Relaxed structures: Ag5Al3

In Ag5Al3, every Ag atom was replaced by Ni, Cu or Pd. Each began in the structure of Ag5Al3, and the atoms and the lattice relaxed within its symmetry.

Ag5Al3 (Cmmm), relaxed in PBEsol:
{"group": "Cmmm", "cell": {"a": 6.721, "b": 12.454, "c": 3.058}, "sites": [["Ag", "2a", 0, 0, 0], ["Ag", "8q", 0.2219, 0.3692, 0.5], ["Al", "2b", 0, 0.5, 0], ["Al", "4i", 0, 0.2291, 0]]}

Ag5Al3 (Cmmm), relaxed in r2SCAN:
{"group": "Cmmm", "cell": {"a": 6.778, "b": 12.599, "c": 3.056}, "sites": [["Ag", "2a", 0, 0, 0], ["Ag", "8q", 0.2228, 0.3692, 0.5], ["Al", "2b", 0, 0.5, 0], ["Al", "4i", 0, 0.2302, 0]]}

Ni5Al3 (Cmmm), relaxed in PBEsol:
{"group": "Cmmm", "cell": {"a": 5.235, "b": 10.388, "c": 3.333}, "sites": [["Al", "2b", 0, 0.5, 0], ["Al", "4i", 0, 0.2412, 0], ["Ni", "2a", 0, 0, 0], ["Ni", "8q", 0.2488, 0.3762, 0.5]]}

Ni5Al3 (Cmmm), relaxed in r2SCAN:
{"group": "Cmmm", "cell": {"a": 5.254, "b": 10.424, "c": 3.318}, "sites": [["Al", "2b", 0, 0.5, 0], ["Al", "4i", 0, 0.2418, 0], ["Ni", "2a", 0, 0, 0], ["Ni", "8q", 0.2487, 0.3761, 0.5]]}

Cu5Al3 (Cmmm), relaxed in r2SCAN:
{"group": "Cmmm", "cell": {"a": 5.691, "b": 11.319, "c": 3.098}, "sites": [["Al", "2b", 0, 0.5, 0], ["Al", "4i", 0, 0.2459, 0], ["Cu", "2a", 0, 0, 0], ["Cu", "8q", 0.2478, 0.3759, 0.5]]}

Pd5Al3 (Cmmm), relaxed in r2SCAN:
{"group": "Cmmm", "cell": {"a": 6.956, "b": 11.367, "c": 2.895}, "sites": [["Al", "2b", 0, 0.5, 0], ["Al", "4i", 0, 0.2281, 0], ["Pd", "2a", 0, 0, 0], ["Pd", "8q", 0.2162, 0.3702, 0.5]]}

Cu5Al3 (Cmmm), held on the lattice of Ag5Al3, relaxed in PBEsol:
{"group": "Cmmm", "cell": {"a": 6.721, "b": 12.454, "c": 3.058}, "sites": [["Al", "2b", 0, 0.5, 0], ["Al", "4i", 0, 0.2263, 0], ["Cu", "2a", 0, 0, 0], ["Cu", "8q", 0.2191, 0.3672, 0.5]]}

Cu5Al3 (Cmmm), held on the lattice of Ag5Al3, relaxed in r2SCAN:
{"group": "Cmmm", "cell": {"a": 6.777, "b": 12.596, "c": 3.057}, "sites": [["Al", "2b", 0, 0.5, 0], ["Al", "4i", 0, 0.2202, 0], ["Cu", "2a", 0, 0, 0], ["Cu", "8q", 0.207, 0.3612, 0.5]]}
